Cu2CoO3 (P21/m)

The starting structure is Materials Project mp-20334.

VASP relaxed the atoms and the lattice in PBE+U, with PBE PAW potentials (O, Co, Cu), a 520 eV cutoff, Gaussian smearing of 0.05 eV, U = 3.32 eV on Co d and 5×5×3 k-points along the computed cell's own vectors. r2SCAN was run once at that geometry, with no U, from the same starting spins. The spins are collinear and spin–orbit coupling is left out, so no moment has an orbital part. An atom's moment is the part within a sphere round it, so the atoms' moments needn't add up to the cell's. In a test, such moments on V to Ni lay typically 0.2 to 0.4 μB from measured ordered moments. In a test, a search of spin orders like the one below ended with antiparallel spins for three in four known antiferromagnets, and with parallel ones for seven in eight ferromagnets.

Computing times, on virtual CPUs of a shared server
Method | k-points | Work | Runs | Total CPU time
PBE+U (VASP) | 5×5×3 | 1 cell of 24 atoms, relaxed | 10 | 5.4 h
r2SCAN (VASP) | 5×5×3 | 1 cell of 24 atoms, fixed geometry | 1 | 1.8 h
A total includes any relaxation, mostly from another method's geometry, and further runs for band edges, spin states, other properties or references, whose cells and meshes can differ.

The relaxed crystal lies within 0.1 Å of the higher symmetry Pmmn. In a test of crystals so near a higher symmetry, about one in twenty had stopped over 1 meV per atom short of its minimum. The PBE+U formation energy is against the pure elements, each relaxed by the same method but with no U on Co. It includes the fitted corrections of Wang et al. (2021) that the Materials Project uses: −0.687 eV for each O and −1.638 eV for each Co. In a test on known compounds, such values lay typically 0.05 eV per atom from measured enthalpies, and over 0.18 in one case of ten. It doesn't show whether the crystal is stable against other compounds.

Property | Method and value
Net spin moment of the 24-atom cell | PBE+U gives 0.00 μB, r2SCAN gives 0.00 μB
Formation energy | PBE+U gives −1.002 eV/atom
Volume | PBE+U gives 10.57 Å³ per atom

In PBE+U the state given has antiparallel spins that cancel, and a gap at the computed k-points. Its spins started with sizes of 4 μB on Co. The cell was doubled to hold this order. The crystal was first relaxed from a start with parallel spins, and two other patterns of signs were then tried at that geometry. The lower lay 68 meV per atom of Co below the first state, so it was relaxed in its turn and is the one given. The first had parallel spins, with a net moment of 11.64 μB for this cell. An order that wasn't tried may lie lower. The relaxation kept the symmetry of the atoms and their starting spins. Any distortions of under 0.02 Å were then averaged out. The crystal started in the space group Pmmn and ended in P21/m. That change may belong to this one state at 0 K, and need not be seen in a sample.

The crystal is monoclinic (P21/m). Its 24-atom cell in POSCAR format:
Cu2CoO3
1.0
4.0009 0 3.2995
3.9856 0 -3.2808
0 9.6553 0
O Co Cu
12 4 8
Direct
0.1992 0.8012 0.1547
0.1992 0.8012 0.8453
0.5508 0.9488 0.3453
0.5508 0.9488 0.6547
0.7534 0.7475 0
0.9966 0.0025 0.5
0.6992 0.3012 0.1547
0.6992 0.3012 0.8453
0.0508 0.4488 0.3453
0.0508 0.4488 0.6547
0.2534 0.2475 0
0.4966 0.5025 0.5
0.3242 0.1748 0.5
0.4258 0.5752 0
0.8242 0.6748 0.5
0.9258 0.0752 0
0.3322 0.667 0.6644
0.3322 0.667 0.3356
0.4178 0.083 0.8356
0.4178 0.083 0.1644
0.8322 0.167 0.6644
0.8322 0.167 0.3356
0.9178 0.583 0.8356
0.9178 0.583 0.1644

Spin moments in μB, in the same order of atoms:
PBE+U: 0.07 0.07 0.07 0.07 −0.11 −0.11 −0.07 −0.07 −0.07 −0.07 0.11 0.11 2.68 2.68 −2.68 −2.68 0.34 0.34 0.34 0.34 −0.34 −0.34 −0.34 −0.34
r2SCAN: 0.04 0.04 0.04 0.04 0.01 0.01 −0.04 −0.04 −0.04 −0.04 −0.01 −0.01 2.65 2.65 −2.65 −2.65 −0.03 −0.03 −0.03 −0.03 0.03 0.03 0.03 0.03